Computed properties of LiTlZnSe2 (C2/m)

The starting structure is a calculated one from the Alexandria database (agm004992583).

HSE06: hybrid DFT, gave the structure
r2SCAN: meta-GGA DFT, relaxed for itself
MACE-MPA-0: machine-learned potential, relaxed for itself
PBEsol: plane-wave DFT, relaxed for itself

Computing times, on virtual CPUs of a shared AMD EPYC server
Method | k-points | One run
HSE06 | 7×7×7 | 68 s on 12 CPUs
PBEsol | 7×7×7 | 90 s on 1 CPU
r2SCAN | 7×7×7 | 2.8 min on 2 CPUs
MACE-MPA-0 | n/a | under 1 s on 1 CPU
One run is the wall time to compute the 10-atom cell from scratch, at fixed geometry with those k-points, plus any analysis of its bands, orbitals and charges, which differs between methods.

Spin-orbit coupling is left out of the properties listed below, though the crystal holds Tl.

{"space_group": "C2/m (No. 12)", "abc_angstrom": [13.691, 4.181, 10.672], "angles": [90, 126.3, 90], "sites": [["Li", "4i", 0.1444, 0, 0.4266], ["Zn", "4i", 0.4543, 0, 0.3218], ["Se", "4i", 0.0734, 0, 0.8247], ["Se", "4i", 0.3324, 0, 0.4256], ["Tl", "4i", 0.6743, 0, 0.1265]]}

Tl has 5 Se at 3.17 to 3.37 Å.

At 0 K, PBEsol finds no imaginary vibration at the zone centre.

Band gap (eV): HSE06 gives 2.18, r2SCAN gives 1.85, PBEsol gives 1.29
Formation energy (eV/atom): HSE06 gives −0.863, r2SCAN gives −0.879, MACE-MPA-0 gives −0.764, PBEsol gives −0.711
Volume per atom (Å³): HSE06 gives 24.61, r2SCAN gives 24.14, MACE-MPA-0 gives 25.28, PBEsol gives 23.12
Bulk modulus (GPa): MACE-MPA-0 gives 21, PBEsol gives 27
Harmonic-mean electron mass (m_e): r2SCAN gives 0.292, PBEsol gives 0.256
Harmonic-mean hole mass (m_e): r2SCAN gives 0.74, PBEsol gives 0.89
Shear modulus (GPa): MACE-MPA-0 gives 11, PBEsol gives 15

In HSE06 the gap is indirect.